Relaxed structures: VAu

In VAu, every V atom was replaced by Nb, Mo or Ta. Each began in the structure of VAu, and the atoms and the lattice relaxed within its symmetry.

VAu (P21/m), relaxed in BEEF-vdW (VASP):
{"group": "P2_1/m", "cell": {"a": 2.802, "b": 2.815, "c": 8.192, "beta": 92.95}, "sites": [["Au", "2e", 0.2719, 0.25, 0.6455], ["V", "2e", 0.1877, 0.25, 0.1095]]}

VAu (P21/m), relaxed in HSE12+SOC (our DFT code):
{"group": "P2_1/m", "cell": {"a": 2.707, "b": 2.742, "c": 8.222, "beta": 93.54}, "sites": [["Au", "2e", 0.2734, 0.25, 0.6423], ["V", "2e", 0.1897, 0.25, 0.1123]]}

VAu (P21/m), relaxed in HSE06 (our DFT code):
{"group": "P2_1/m", "cell": {"a": 2.727, "b": 2.752, "c": 8.208, "beta": 93.5}, "sites": [["Au", "2e", 0.2726, 0.25, 0.6428], ["V", "2e", 0.1884, 0.25, 0.1113]]}

NbAu (started in P21/m), unstable to distortion according to a learned potential, relaxed in PBEsol (our DFT code):
{"group": "P4/nmm", "origin": 2, "cell": {"a": 2.821, "c": 8.635}, "sites": [["Au", "2c", 0.25, 0.25, 0.6279], ["Nb", "2c", 0.25, 0.25, 0.1317]]}

NbAu (P21/m), unstable to distortion according to a learned potential, relaxed in BEEF-vdW (VASP):
{"group": "P2_1/m", "cell": {"a": 2.88, "b": 2.88, "c": 8.793, "beta": 90.0}, "sites": [["Au", "2e", 0.2501, 0.25, 0.6305], ["Nb", "2e", 0.2498, 0.25, 0.1293]]}

NbAu (started in P21/m), unstable to distortion according to a learned potential, relaxed in HSE12+SOC (our DFT code):
{"group": "P4/nmm", "origin": 2, "cell": {"a": 2.827, "c": 8.726}, "sites": [["Au", "2c", 0.25, 0.25, 0.3713], ["Nb", "2c", 0.25, 0.25, 0.8706]]}

NbAu (started in P21/m), unstable to distortion according to a learned potential, relaxed in HSE06 (our DFT code):
{"group": "P4/nmm", "origin": 2, "cell": {"a": 2.835, "c": 8.743}, "sites": [["Au", "2c", 0.25, 0.25, 0.3709], ["Nb", "2c", 0.25, 0.25, 0.871]]}

MoAu (P21/m), relaxed in r2SCAN (our DFT code):
{"group": "P2_1/m", "cell": {"a": 2.773, "b": 3.106, "c": 7.87, "beta": 93.29}, "sites": [["Au", "2e", 0.2745, 0.25, 0.6335], ["Mo", "2e", 0.1664, 0.25, 0.1107]]}

MoAu (P21/m), relaxed in PBEsol (our DFT code):
{"group": "P2_1/m", "cell": {"a": 2.745, "b": 3.068, "c": 7.832, "beta": 93.22}, "sites": [["Au", "2e", 0.2724, 0.25, 0.633], ["Mo", "2e", 0.1703, 0.25, 0.1124]]}

MoAu (P21/m), relaxed in BEEF-vdW (VASP):
{"group": "P2_1/m", "cell": {"a": 2.827, "b": 3.116, "c": 7.994, "beta": 93.1}, "sites": [["Au", "2e", 0.273, 0.25, 0.6354], ["Mo", "2e", 0.1666, 0.25, 0.1082]]}

MoAu (P21/m), relaxed in HSE06 (our DFT code):
{"group": "P2_1/m", "cell": {"a": 2.768, "b": 3.098, "c": 7.846, "beta": 93.39}, "sites": [["Au", "2e", 0.2729, 0.25, 0.633], ["Mo", "2e", 0.1661, 0.25, 0.109]]}

TaAu (P4/nmm), relaxed in r2SCAN (our DFT code):
{"group": "P4/nmm", "origin": 2, "cell": {"a": 2.876, "c": 8.51}, "sites": [["Au", "2c", 0.25, 0.25, 0.3703], ["Ta", "2c", 0.25, 0.25, 0.8695]]}

TaAu (P4/nmm), relaxed in BEEF-vdW (VASP):
{"group": "P4/nmm", "origin": 2, "cell": {"a": 2.905, "c": 8.623}, "sites": [["Au", "2c", 0.25, 0.25, 0.3686], ["Ta", "2c", 0.25, 0.25, 0.8717]]}

TaAu (started in P4/nmm), relaxed in HSE06 (our DFT code):
{"group": "P2_1/m", "cell": {"a": 2.851, "b": 2.852, "c": 8.65, "beta": 90.01}, "sites": [["Au", "2e", 0.2499, 0.25, 0.6297], ["Ta", "2e", 0.25, 0.25, 0.1287]]}

TaAu (P21/m), held on the lattice of VAu, relaxed in r2SCAN (our DFT code):
{"group": "P2_1/m", "cell": {"a": 2.741, "b": 2.781, "c": 8.152, "beta": 93.05}, "sites": [["Au", "2e", 0.2443, 0.25, 0.6264], ["Ta", "2e", 0.2399, 0.25, 0.1308]]}

TaAu (P21/m), held on the lattice of VAu, relaxed in PBEsol (our DFT code):
{"group": "P2_1/m", "cell": {"a": 2.737, "b": 2.743, "c": 8.066, "beta": 92.73}, "sites": [["Au", "2e", 0.2453, 0.25, 0.626], ["Ta", "2e", 0.2415, 0.25, 0.1311]]}

TaAu (P21/m), held on the lattice of VAu, relaxed in BEEF-vdW (VASP):
{"group": "P2_1/m", "cell": {"a": 2.803, "b": 2.814, "c": 8.194, "beta": 92.96}, "sites": [["Au", "2e", 0.2461, 0.25, 0.6272], ["Ta", "2e", 0.238, 0.25, 0.13]]}

TaAu (P21/m), held on the lattice of VAu, relaxed in HSE06 (our DFT code):
{"group": "P2_1/m", "cell": {"a": 2.727, "b": 2.751, "c": 8.211, "beta": 93.49}, "sites": [["Au", "2e", 0.245, 0.25, 0.6265], ["Ta", "2e", 0.2365, 0.25, 0.1295]]}
